Relaxed structures: In2AlAs2Sb

In In2AlAs2Sb, every As atom was replaced by N or P. Each began in the structure of In2AlAs2Sb, and the atoms and the lattice relaxed within its symmetry.

In2AlP2Sb (P3m1), held on the lattice of In2AlAs2Sb, relaxed in PBEsol (GPAW):
{"group": "P3m1", "cell": {"a": 4.305, "c": 10.575}, "sites": [["Al", "1b", "1/3", "2/3", 0.4183], ["In", "1a", 0, 0, 0.7253], ["In", "1c", "2/3", "1/3", 0.1096], ["P", "1b", "1/3", "2/3", 0.6456], ["P", "1c", "2/3", "1/3", 0.3549], ["Sb", "1a", 0, 0, 0.9963]]}
